Computed properties of AgScTeS (I212121)

This crystal was built from AgInTe2 (I-42d) by replacing 50% of the Te by S in an ordered pattern, then replacing In by Sc.

Method
Structure relaxed by r2SCAN in the program VASP. Also run on that structure: the hybrid HSE03 (VASP). Relaxed separately: PBEsol (VASP) and the machine-learned potential PET-OMat-S+D3(BJ).

Computing times, on virtual CPUs of a shared Intel Xeon server
Method | k-points | One run
r2SCAN (VASP) | 6×6×6 | not given
r2SCAN (GPAW) | 6×6×6 | 15 min on 8 CPUs
PBEsol (VASP) | 6×6×6 | not given
HSE03 (VASP) | 3×3×3 | not given
PET-OMat-S+D3(BJ) | n/a | under 1 s on 1 CPU
One run is the wall time to compute the 8-atom cell from scratch, at fixed geometry with those k-points, plus any analysis of its bands, orbitals and charges, which differs between methods.

Spin-orbit coupling is left out of the properties listed below, though the crystal holds Te. The formation energy's elemental references include the S8 molecule.

Structure
data_AgScTeS
_symmetry_space_group_name_H-M 'I212121'
_symmetry_Int_Tables_number 24
_cell_length_a 6.024
_cell_length_b 6.283
_cell_length_c 12.11
_cell_angle_alpha 90
_cell_angle_beta 90
_cell_angle_gamma 90
loop_
_atom_site_label
_atom_site_fract_x
_atom_site_fract_y
_atom_site_fract_z
Ag1 0 0.25 0.6459
Sc1 0 0.25 0.1437
Te1 0.25 0.4988 0
S1 0.2312 0 0.25

Sc has 2 S at 2.46 and 2 Te at 2.78 Å; Ag has 2 S at 2.58 and 2 Te at 2.81 Å.

Properties
Property | r2SCAN | HSE03 | PBEsol | PET-OMat-S+D3(BJ)
Band gap (eV) | 1.35 | 1.66 | 0.95 | n/a
Formation energy (eV/atom) | −1.032 | n/a | −0.832 | −0.858
Volume per atom (Å³) | 28.64 | n/a | 27.40 | 27.64
Harmonic-mean electron mass (m_e) | 0.739 | n/a | 0.663 | n/a
Highest TO phonon at Γ (cm⁻¹) | n/a | n/a | 336 | 344

In r2SCAN the gap is indirect; the valence edge is mainly Te p and Ag d; the conduction edge is mainly Sc d.

Stability
At 0 K, PBEsol finds a vibration that is very soft or unstable.